Relaxed structures: Li2TaNbO6

In Li2TaNbO6, every Li atom was replaced by Na, K or Ag. Each began in the structure of Li2TaNbO6, and the atoms and the lattice relaxed within its symmetry.

Li2TaNbO6 (C2), unstable to distortion according to a learned potential, relaxed in r2SCAN+rVV10 (VASP):
{"group": "C2", "cell": {"a": 5.03, "b": 9.564, "c": 4.969, "beta": 103.59}, "sites": [["Li", "2b", 0, 0.3463, 0.5], ["Li", "2b", 0, 0.6535, 0.5], ["Nb", "2a", 0, 0.1576, 0], ["O", "4c", 0.2063, 0.9999, 0.2127], ["O", "4c", 0.2454, 0.2042, 0.7618], ["O", "4c", 0.2458, 0.796, 0.7602], ["Ta", "2a", 0, 0.8425, 0]]}

Na2TaNbO6 (C2), relaxed in r2SCAN+rVV10 (VASP):
{"group": "C2", "cell": {"a": 5.145, "b": 9.624, "c": 5.46, "beta": 102.31}, "sites": [["Na", "2b", 0, 0.3568, 0.5], ["Na", "2b", 0, 0.642, 0.5], ["Nb", "2a", 0, 0.1599, 0], ["O", "4c", 0.1839, 0.9999, 0.1976], ["O", "4c", 0.2467, 0.2061, 0.7847], ["O", "4c", 0.247, 0.7943, 0.7834], ["Ta", "2a", 0, 0.8407, 0]]}

K2TaNbO6 (C2), unstable to distortion according to a learned potential, relaxed in r2SCAN+rVV10 (VASP):
{"group": "C2", "cell": {"a": 5.256, "b": 9.65, "c": 6.26, "beta": 100.62}, "sites": [["K", "2b", 0, 0.3534, 0.5], ["K", "2b", 0, 0.6458, 0.5], ["Nb", "2a", 0, 0.161, 0], ["O", "4c", 0.1523, 0, 0.1803], ["O", "4c", 0.2476, 0.2929, 0.1867], ["O", "4c", 0.248, 0.7074, 0.1858], ["Ta", "2a", 0, 0.8392, 0]]}
